LaBi2AlO6 (Pmn21)

This crystal was derived from LaLu2AlO6 (Pmn21; itself made from LaLuO3 by substitution) by replacing Lu by Bi.

We optimised the atoms and lattice with plane-wave r2SCAN in VASP, keeping the symmetry. We then ran the hybrid HSE06 (VASP) on the result. For comparison we relaxed it with PBEsol (VASP).

Computing times, on virtual CPUs of a shared Intel Xeon server
Method | k-points | One run
r2SCAN (VASP) | 4×6×6 | not given
r2SCAN (GPAW) | 4×6×6 | 58 min on 8 CPUs
PBEsol (VASP) | 4×6×6 | not given
r2SCAN+D4 (VASP) | 4×6×6 | not given
HSE06 (VASP) | 2×3×3 | not given
One run is the wall time to compute the 20-atom cell from scratch, at fixed geometry with those k-points, plus any analysis of its bands, orbitals and charges, which differs between methods.

The cell's proportions changed by 31% as it relaxed. A machine-learned potential finds that this structure, once disturbed, distorts and gains at least 92 meV per atom. Spin-orbit coupling is left out of the properties listed below, though the crystal holds Bi.

Property | r2SCAN | HSE06 | PBEsol
Band gap (eV) | 2.38 | 3.07 | 2.05
Formation energy (eV/atom) | −2.260 | n/a | −2.138
Volume per atom (Å³) | 15.49 | n/a | 15.37
Harmonic-mean electron mass (m_e) | 0.886 | n/a | n/a

In r2SCAN the gap is indirect; the valence edge is mainly O p; the conduction edge is mainly Bi p and O p. The machine-learned potential MACE-MPA-0 has no result, as it relaxes the crystal to another structure.

The crystal is orthorhombic (Pmn21). Its primitive cell in extended XYZ format, in Å:
20
Lattice="10.7974 0 0 0 5.3151 0 0 0 5.3992" pbc="T T T"
O 6.707 0.472 3.731
O 7.703 3.327 4.419
O 8.493 1.988 1.72
O 4.09 0.472 3.731
O 1.309 4.843 1.032
O 3.095 3.327 4.419
O 5.399 0.33 1.214
O 9.489 4.843 1.032
O 2.304 1.988 1.72
O 0 4.985 3.913
O 5.399 2.941 2.524
O 0 2.375 5.224
Al 0 4.144 0.037
Al 5.399 1.171 2.737
La 5.399 4.171 4.965
La 0 1.144 2.265
Bi 3.165 3.932 2.327
Bi 8.563 1.383 5.026
Bi 7.633 3.932 2.327
Bi 2.234 1.383 5.026